Relaxed structures: RuAl2

In RuAl2, one Al atom in 32 was replaced by Ga, In or Pb. All runs used one cell of 48 atoms, in which the atoms and the lattice relaxed.

Ga substituting for Al in RuAl2 (Fddd), 1 in 32, relaxed in r2SCAN:
48
Lattice="4.7059 7.9842 -0.0015 -4.7059 7.9842 0.0015 4.703 0 8.7793" pbc="T T T"
Al 0.004 1.36 0.01
Ru 0.002 3.989 0.002
Al -2.352 5.357 0.002
Al 2.35 5.361 -0.001
Al -0.002 6.621 0.005
Ru 2.359 7.985 0.001
Ga 1.176 0.648 2.195
Al 1.176 3.359 2.195
Al -1.178 4.623 2.198
Al 3.53 4.623 2.192
Ru 1.176 5.987 2.195
Al -1.188 7.354 2.198
Al 3.539 7.354 2.191
Al 1.176 8.61 2.195
Ru -1.164 9.987 2.192
Ru 3.516 9.987 2.198
Al 1.176 11.341 2.195
Ru 1.176 13.958 2.195
Al 2.348 1.36 4.379
Ru 2.349 3.989 4.387
Al 0.002 5.361 4.39
Al 4.703 5.357 4.387
Al 2.354 6.621 4.385
Ru -0.007 7.985 4.389
Ru 4.699 7.981 4.392
Al 2.348 9.35 4.391
Al -0.004 10.611 4.392
Al 4.698 10.62 4.394
Ru 2.351 11.975 4.393
Al 2.352 14.592 4.395
Al 3.527 0.635 6.585
Al 3.527 3.363 6.585
Al 1.176 4.623 6.585
Al 5.879 4.623 6.584
Ru 3.527 5.99 6.585
Al 1.175 7.354 6.584
Al 5.88 7.354 6.585
Al 3.527 8.617 6.585
Ru 1.173 9.979 6.588
Ru 5.882 9.979 6.581
Al 3.527 11.347 6.585
Ru 3.527 13.973 6.585
Ru 2.355 7.981 8.777
Al 4.707 9.35 8.778
Al 2.357 10.62 8.775
Al 7.059 10.611 8.777
Ru 4.703 11.975 8.776
Al 4.703 14.592 8.774

Ga substituting for Al in RuAl2 (Fddd), 1 in 32, relaxed in PBEsol:
48
Lattice="4.7003 7.9792 -0.0014 -4.7003 7.9792 0.0014 4.6976 0 8.7669" pbc="T T T"
Al 0.004 1.36 0.011
Ru 0.002 3.986 0.002
Al -2.349 5.354 0.002
Al 2.347 5.358 -0.001
Al -0.002 6.616 0.005
Ru 2.356 7.98 0.001
Ga 1.174 0.645 2.192
Al 1.174 3.355 2.192
Al -1.176 4.62 2.195
Al 3.525 4.62 2.189
Ru 1.174 5.982 2.192
Al -1.187 7.351 2.196
Al 3.536 7.351 2.188
Al 1.174 8.604 2.192
Ru -1.163 9.981 2.189
Ru 3.512 9.981 2.195
Al 1.174 11.334 2.192
Ru 1.174 13.95 2.192
Al 2.345 1.36 4.373
Ru 2.347 3.986 4.381
Al 0.001 5.358 4.384
Al 4.698 5.354 4.381
Al 2.351 6.616 4.378
Ru -0.007 7.98 4.382
Ru 4.694 7.977 4.385
Al 2.345 9.345 4.385
Al -0.004 10.604 4.386
Al 4.693 10.612 4.388
Ru 2.348 11.968 4.387
Al 2.349 14.584 4.388
Al 3.523 0.634 6.575
Al 3.523 3.362 6.575
Al 1.174 4.62 6.575
Al 5.872 4.62 6.575
Ru 3.523 5.987 6.575
Al 1.174 7.35 6.575
Al 5.873 7.35 6.576
Al 3.523 8.611 6.575
Ru 1.171 9.973 6.579
Ru 5.875 9.973 6.572
Al 3.523 11.341 6.575
Ru 3.523 13.964 6.575
Ru 2.352 7.977 8.765
Al 4.702 9.345 8.765
Al 2.354 10.612 8.763
Al 7.051 10.604 8.765
Ru 4.698 11.968 8.764
Al 4.698 14.584 8.762

Ga substituting for Al in RuAl2 (Fddd), 1 in 32, relaxed in HISS:
48
Lattice="4.6722 7.9363 -0.0013 -4.6722 7.9363 0.0013 4.6697 0 8.7076" pbc="T T T"
Al 0.002 1.358 0.008
Ru 0.002 3.965 0.002
Al -2.335 5.33 0.002
Al 2.333 5.332 0
Al -0.003 6.577 0.005
Ru 2.342 7.937 0.001
Ga 1.167 0.644 2.177
Al 1.167 3.346 2.177
Al -1.17 4.592 2.18
Al 3.505 4.592 2.174
Ru 1.167 5.951 2.177
Al -1.179 7.315 2.18
Al 3.514 7.315 2.174
Al 1.167 8.554 2.177
Ru -1.157 9.927 2.174
Ru 3.491 9.927 2.179
Al 1.167 11.277 2.177
Ru 1.167 13.873 2.177
Al 2.333 1.358 4.346
Al 2.337 6.577 4.349
Ru 2.333 3.965 4.352
Al 0.002 5.332 4.354
Al 4.67 5.33 4.351
Ru -0.007 7.937 4.353
Ru 4.665 7.932 4.356
Al 2.331 9.298 4.355
Al -0.003 10.543 4.356
Al 4.665 10.551 4.358
Ru 2.335 11.902 4.357
Al 2.335 14.501 4.358
Al 3.502 0.625 6.531
Al 3.502 3.347 6.531
Al 1.168 4.591 6.531
Al 5.837 4.591 6.53
Ru 3.502 5.954 6.531
Al 1.167 7.314 6.53
Al 5.838 7.314 6.531
Al 3.502 8.56 6.531
Ru 1.165 9.919 6.534
Ru 5.84 9.919 6.527
Al 3.502 11.282 6.531
Ru 3.502 13.889 6.531
Ru 2.34 7.932 8.705
Al 4.673 9.298 8.706
Al 7.008 10.543 8.706
Al 2.339 10.551 8.704
Ru 4.67 11.902 8.704
Al 4.669 14.501 8.703

Ga substituting for Al in RuAl2 (Fddd), 1 in 32, relaxed in HSE06:
48
Lattice="4.6918 7.9713 -0.0014 -4.6918 7.9713 0.0014 4.6891 0 8.7461" pbc="T T T"
Al 0.001 1.364 0.007
Ru 0.002 3.983 0.002
Al -2.345 5.353 0.002
Al 2.343 5.355 -0.001
Al -0.002 6.606 0.004
Ru 2.351 7.972 0.001
Ga 1.172 0.645 2.187
Al 1.172 3.361 2.187
Al -1.175 4.612 2.19
Al 3.52 4.612 2.183
Ru 1.172 5.977 2.187
Al -1.183 7.346 2.189
Al 3.527 7.346 2.184
Al 1.172 8.593 2.187
Ru -1.16 9.971 2.184
Ru 3.505 9.971 2.189
Al 1.172 11.326 2.187
Ru 1.172 13.934 2.187
Al 2.343 1.364 4.366
Ru 2.343 3.983 4.371
Al 0.002 5.355 4.374
Al 4.689 5.353 4.371
Al 2.347 6.606 4.369
Ru -0.007 7.972 4.372
Ru 4.684 7.967 4.376
Al 2.341 9.339 4.374
Al -0.003 10.59 4.375
Al 4.685 10.598 4.377
Ru 2.345 11.955 4.377
Al 2.345 14.566 4.377
Al 3.517 0.628 6.56
Al 3.517 3.361 6.56
Al 1.172 4.611 6.56
Al 5.861 4.611 6.559
Ru 3.517 5.98 6.56
Al 1.172 7.346 6.559
Al 5.862 7.346 6.56
Al 3.517 8.598 6.56
Ru 1.169 9.963 6.563
Ru 5.864 9.963 6.556
Al 3.517 11.332 6.56
Ru 3.517 13.95 6.56
Ru 2.35 7.967 8.743
Al 4.693 9.339 8.745
Al 2.349 10.598 8.742
Al 7.037 10.59 8.744
Ru 4.689 11.955 8.742
Al 4.689 14.566 8.742

In substituting for Al in RuAl2 (Fddd), 1 in 32, relaxed in r2SCAN:
48
Lattice="4.7244 8.0104 -0.0056 -4.7244 8.0104 0.0056 4.714 0 8.8034" pbc="T T T"
Ru 0.001 4.007 0.001
Al 2.364 5.375 -0.002
Ru 2.37 8.01 -0.003
Al -0.002 14.643 0.001
In 1.178 0.674 2.201
Al 1.178 3.446 2.201
Al -1.204 4.63 2.205
Al 3.561 4.63 2.197
Ru 1.178 6.017 2.201
Al -1.145 7.352 2.193
Al 3.502 7.352 2.209
Al 1.178 8.658 2.201
Ru -1.124 10.036 2.207
Ru 3.48 10.036 2.195
Al 1.178 11.373 2.201
Ru 1.178 13.957 2.201
Ru 2.356 4.007 4.4
Al -0.007 5.375 4.404
Al 4.717 5.379 4.403
Al 2.352 6.636 4.413
Ru -0.013 8.01 4.405
Al 2.353 9.375 4.408
Al 4.712 10.648 4.4
Al 0.016 10.661 4.408
Ru 2.361 12.012 4.412
Al 2.359 14.643 4.4
Al 2.398 1.402 4.451
Ru 4.672 7.989 4.45
Al 3.535 0.606 6.603
Al 3.535 3.363 6.603
Al 1.177 4.634 6.605
Al 5.894 4.634 6.6
Ru 3.535 5.994 6.603
Al 1.174 7.371 6.604
Al 5.897 7.371 6.601
Al 3.535 8.646 6.603
Ru 1.17 10.012 6.605
Ru 5.901 10.012 6.6
Al 3.535 11.384 6.603
Ru 3.535 14.017 6.603
Al 4.673 1.402 8.754
Al 2.354 5.379 8.802
Al 4.719 6.636 8.792
Ru 2.399 7.989 8.755
Al 4.718 9.375 8.797
Al 2.359 10.648 8.805
Al 7.055 10.661 8.797
Ru 4.709 12.012 8.793

In substituting for Al in RuAl2 (Fddd), 1 in 32, relaxed in PBEsol:
48
Lattice="4.7183 8.0046 -0.0054 -4.7183 8.0046 0.0054 4.7081 0 8.79" pbc="T T T"
Ru 0.001 4.004 0.001
Al 2.361 5.372 -0.002
Ru 2.367 8.005 -0.003
Al -0.001 14.632 0.001
In 1.177 0.671 2.197
Al 1.177 3.438 2.197
Al -1.201 4.626 2.201
Al 3.555 4.626 2.194
Ru 1.177 6.012 2.197
Al -1.147 7.35 2.19
Al 3.501 7.35 2.205
Al 1.177 8.649 2.197
Ru -1.124 10.028 2.202
Ru 3.478 10.028 2.193
Al 1.177 11.365 2.197
Ru 1.177 13.948 2.197
Al 2.393 1.401 4.44
Ru 2.353 4.004 4.394
Al -0.007 5.372 4.397
Al 4.711 5.375 4.397
Al 2.349 6.631 4.405
Ru -0.013 8.005 4.398
Ru 4.666 7.983 4.443
Al 2.349 9.369 4.402
Al 4.706 10.638 4.394
Al 0.015 10.652 4.402
Ru 2.358 12.004 4.405
Al 2.355 14.632 4.394
Al 3.531 0.607 6.592
Al 3.531 3.364 6.592
Al 1.175 4.63 6.595
Al 5.887 4.63 6.59
Ru 3.531 5.991 6.592
Al 1.172 7.368 6.594
Al 5.89 7.368 6.591
Al 3.531 8.64 6.592
Ru 1.169 10.005 6.595
Ru 5.893 10.005 6.59
Al 3.531 11.377 6.592
Ru 3.531 14.007 6.592
Al 4.669 1.401 8.744
Ru 2.396 7.983 8.742
Al 2.352 5.375 8.788
Al 4.713 6.631 8.78
Al 4.713 9.369 8.783
Al 2.356 10.638 8.791
Al 7.047 10.652 8.783
Ru 4.704 12.004 8.78

In substituting for Al in RuAl2 (Fddd), 1 in 32, relaxed in HISS:
48
Lattice="4.6907 7.9615 -0.0055 -4.6907 7.9615 0.0055 4.6804 0 8.7309" pbc="T T T"
Ru 0.002 3.982 0.002
Al 2.346 5.346 -0.002
Ru 2.353 7.961 -0.003
Al -0.004 14.549 0.002
In 1.17 0.67 2.183
Al 1.17 3.431 2.183
Al -1.196 4.597 2.188
Al 3.537 4.597 2.178
Ru 1.17 5.98 2.183
Al -1.137 7.313 2.175
Al 3.477 7.313 2.19
Al 1.17 8.603 2.183
Ru -1.115 9.974 2.188
Ru 3.455 9.974 2.177
Al 1.17 11.307 2.183
Ru 1.17 13.872 2.183
Al 2.383 1.399 4.415
Ru 2.338 3.982 4.363
Al -0.006 5.346 4.368
Al 4.684 5.351 4.367
Al 2.336 6.591 4.376
Ru 4.636 7.939 4.412
Ru -0.013 7.961 4.369
Al 2.337 9.322 4.373
Al 0.017 10.591 4.371
Al 4.679 10.578 4.364
Ru 2.346 11.938 4.376
Al 2.344 14.549 4.364
Al 3.51 0.597 6.548
Al 3.51 3.347 6.548
Al 5.852 4.601 6.545
Ru 3.51 5.957 6.548
Al 5.855 7.33 6.545
Al 3.51 8.586 6.548
Ru 5.86 9.951 6.545
Al 3.51 11.319 6.548
Ru 3.51 13.932 6.548
Al 1.169 4.601 6.551
Al 1.166 7.33 6.551
Ru 1.16 9.951 6.551
Al 4.638 1.399 8.682
Al 2.337 5.351 8.73
Al 4.684 6.591 8.72
Ru 2.384 7.939 8.684
Al 4.684 9.322 8.724
Al 2.342 10.578 8.733
Al 7.004 10.591 8.725
Ru 4.675 11.938 8.72

In substituting for Al in RuAl2 (Fddd), 1 in 32, relaxed in HSE06:
48
Lattice="4.7103 7.9969 -0.0056 -4.7103 7.9969 0.0056 4.6998 0 8.7686" pbc="T T T"
Ru 0.002 4 0.002
Al 2.357 5.37 -0.002
Ru 2.363 7.997 -0.003
Al -2.348 10.625 0.002
Al -0.003 14.614 0.002
In 1.175 0.671 2.192
Al 1.175 3.446 2.192
Al -1.202 4.617 2.197
Al 3.551 4.617 2.188
Ru 1.175 6.007 2.192
Al -1.141 7.345 2.185
Al 3.491 7.345 2.199
Al 1.175 8.642 2.192
Ru -1.119 10.018 2.197
Ru 3.469 10.018 2.187
Al 1.175 11.357 2.192
Ru 1.175 13.933 2.192
Al 2.393 1.406 4.433
Ru 2.348 4 4.382
Al -0.007 5.37 4.386
Al 4.703 5.374 4.386
Al 2.346 6.621 4.396
Ru -0.013 7.997 4.388
Ru 4.655 7.974 4.432
Al 2.346 9.362 4.392
Al 0.017 10.639 4.391
Al 4.698 10.625 4.382
Ru 2.355 11.992 4.395
Al 2.353 14.614 4.382
Al 3.525 0.6 6.576
Al 3.525 3.362 6.576
Al 1.174 4.622 6.579
Al 5.876 4.622 6.574
Ru 3.525 5.983 6.576
Al 1.17 7.363 6.579
Al 5.879 7.363 6.574
Al 3.525 8.625 6.576
Ru 1.166 9.995 6.58
Ru 5.884 9.995 6.573
Al 3.525 11.369 6.576
Ru 3.525 13.994 6.576
Al 4.657 1.406 8.72
Ru 2.395 7.974 8.721
Al 2.347 5.374 8.767
Al 4.704 6.621 8.757
Al 4.703 9.362 8.761
Al 7.032 10.639 8.762
Ru 4.695 11.992 8.758

Pb substituting for Al in RuAl2 (Fddd), 1 in 32, relaxed in r2SCAN:
48
Lattice="4.7348 8.0337 -0.0064 -4.7348 8.0337 0.0064 4.7228 0 8.817" pbc="T T T"
Ru 0.004 4.019 0.002
Al 2.368 5.394 -0.002
Ru 2.378 8.037 -0.001
Pb 1.181 0.679 2.204
Al 1.181 3.501 2.204
Al -1.216 4.631 2.21
Al 3.577 4.631 2.199
Ru 1.181 6.042 2.204
Al -1.112 7.34 2.2
Al 3.473 7.34 2.208
Al 1.181 8.689 2.204
Ru -1.114 10.063 2.214
Ru 3.476 10.063 2.194
Al 1.181 11.401 2.204
Ru 1.181 13.981 2.204
Ru 2.357 4.019 4.406
Al -0.007 5.394 4.411
Al 4.723 5.395 4.411
Al 2.352 6.654 4.43
Ru -0.017 8.037 4.41
Al 2.355 9.401 4.418
Al 0.026 10.7 4.419
Al 4.715 10.695 4.416
Ru 2.367 12.041 4.419
Al 2.368 14.673 4.414
Al 2.428 1.43 4.491
Ru 4.667 8.005 4.459
Al 3.542 0.588 6.613
Al 3.542 3.373 6.613
Al 1.178 4.649 6.617
Al 5.906 4.649 6.608
Ru 3.542 6.014 6.613
Al 1.178 7.396 6.619
Al 5.906 7.396 6.606
Al 3.542 8.677 6.613
Ru 1.173 10.043 6.613
Ru 5.911 10.043 6.612
Al 3.542 11.419 6.613
Ru 3.542 14.055 6.613
Al 4.656 1.43 8.734
Al 2.361 5.395 8.814
Al 4.732 6.654 8.796
Ru 2.417 8.005 8.767
Al 4.729 9.401 8.807
Al 2.369 10.695 8.809
Al 7.058 10.7 8.806
Ru 4.717 12.041 8.806
Al 4.716 14.673 8.812

Pb substituting for Al in RuAl2 (Fddd), 1 in 32, relaxed in PBEsol:
48
Lattice="4.7288 8.0275 -0.0061 -4.7288 8.0275 0.0061 4.7174 0 8.804" pbc="T T T"
Ru 0.003 4.016 0.002
Al 2.366 5.39 -0.002
Ru 2.375 8.032 -0.001
Pb 1.179 0.676 2.201
Al 1.179 3.494 2.201
Al -1.213 4.628 2.206
Al 3.572 4.628 2.196
Ru 1.179 6.036 2.201
Al -1.112 7.337 2.198
Al 3.471 7.337 2.204
Al 1.179 8.68 2.201
Ru -1.114 10.054 2.21
Ru 3.473 10.054 2.192
Al 1.179 11.393 2.201
Ru 1.179 13.973 2.201
Ru 2.355 4.016 4.4
Al -0.007 5.39 4.404
Al 4.718 5.39 4.406
Al 2.349 6.647 4.422
Ru -0.016 8.032 4.403
Al 2.353 9.394 4.411
Al 0.026 10.691 4.413
Al 4.711 10.684 4.409
Ru 2.364 12.032 4.411
Al 2.365 14.663 4.407
Al 2.425 1.43 4.483
Ru 4.662 7.999 4.452
Al 3.538 0.588 6.603
Al 3.538 3.373 6.603
Al 1.177 4.645 6.607
Al 5.9 4.645 6.599
Ru 3.538 6.01 6.603
Al 1.177 7.391 6.608
Al 5.899 7.391 6.598
Al 3.538 8.671 6.603
Ru 1.174 10.035 6.604
Ru 5.902 10.035 6.602
Al 3.538 11.411 6.603
Ru 3.538 14.045 6.603
Al 4.651 1.43 8.723
Al 2.358 5.39 8.8
Al 4.727 6.647 8.784
Ru 2.414 7.999 8.754
Al 4.723 9.394 8.795
Al 2.365 10.684 8.797
Al 7.05 10.691 8.793
Ru 4.713 12.032 8.795
Al 4.712 14.663 8.799

Pb substituting for Al in RuAl2 (Fddd), 1 in 32, relaxed in HSE06:
48
Lattice="4.7213 8.0183 -0.006 -4.7213 8.0183 0.006 4.71 0 8.7808" pbc="T T T"
Ru 0.008 4.011 0.004
Al 2.362 5.387 -0.003
Ru 2.371 8.022 -0.002
Pb 1.178 0.674 2.195
Al 1.178 3.496 2.195
Al -1.214 4.618 2.201
Al 3.569 4.618 2.189
Ru 1.178 6.029 2.195
Al -1.108 7.33 2.192
Al 3.463 7.33 2.198
Al 1.178 8.671 2.195
Ru -1.11 10.042 2.205
Ru 3.465 10.042 2.185
Al 1.178 11.383 2.195
Ru 1.178 13.954 2.195
Ru 2.347 4.011 4.386
Al -0.007 5.387 4.393
Al 4.711 5.39 4.393
Al 2.347 6.638 4.412
Ru -0.016 8.022 4.393
Ru 4.651 7.989 4.438
Al 2.349 9.388 4.402
Al 0.028 10.675 4.402
Al 4.703 10.67 4.398
Ru 2.364 12.018 4.402
Al 2.362 14.641 4.394
Al 2.424 1.433 4.471
Al 3.533 0.584 6.586
Al 3.533 3.373 6.586
Al 1.175 4.637 6.591
Al 5.89 4.637 6.581
Ru 3.533 6.002 6.586
Al 1.176 7.386 6.595
Al 5.889 7.386 6.576
Al 3.533 8.654 6.586
Ru 1.165 10.024 6.588
Ru 5.9 10.024 6.583
Al 3.533 11.4 6.586
Ru 3.533 14.029 6.586
Al 4.641 1.433 8.7
Ru 2.414 7.989 8.733
Al 2.354 5.39 8.778
Al 4.718 6.638 8.759
Al 4.716 9.388 8.769
Al 2.362 10.67 8.773
Al 7.037 10.675 8.77
Ru 4.701 12.018 8.769
Al 4.703 14.641 8.777
